Relaxed structures: TaSeTe

In TaSeTe, one Ta atom in 8 (next to 6 Te) was replaced by Nb or Bi. All runs used one cell of 24 atoms, in which the atoms and the lattice relaxed.

Nb substituting for Ta (next to 6 Te) in TaSeTe (P-6m2), 1 in 8, relaxed in rev-vdW-DF2 (VASP):
{"group": "P-6m2", "cell": {"a": 7.073, "c": 13.507}, "sites": [["Nb", "1b", 0, 0, 0.5], ["Se", "2g", 0, 0, 0.1216], ["Se", "6n", 0.0004, 0.5002, 0.1225], ["Ta", "1c", "1/3", "2/3", 0], ["Ta", "3j", 0.3354, 0.1677, 0], ["Ta", "3k", 0.5086, 0.0172, 0.5], ["Te", "2h", "1/3", "2/3", 0.3663], ["Te", "6n", 0.3322, 0.1661, 0.3569]]}

Bi substituting for Ta (next to 6 Te) in TaSeTe (P-6m2), 1 in 8, relaxed in rev-vdW-DF2 (VASP):
{"group": "P-6m2", "cell": {"a": 7.112, "c": 13.66}, "sites": [["Bi", "1b", 0, 0, 0.5], ["Se", "2g", 0, 0, 0.1241], ["Se", "6n", 0.5007, 0.0014, 0.1189], ["Ta", "1c", "1/3", "2/3", 0], ["Ta", "3j", 0.3213, 0.1607, 0], ["Ta", "3k", 0.5135, 0.027, 0.5], ["Te", "2h", "1/3", "2/3", 0.3706], ["Te", "6n", 0.3626, 0.1813, 0.3459]]}
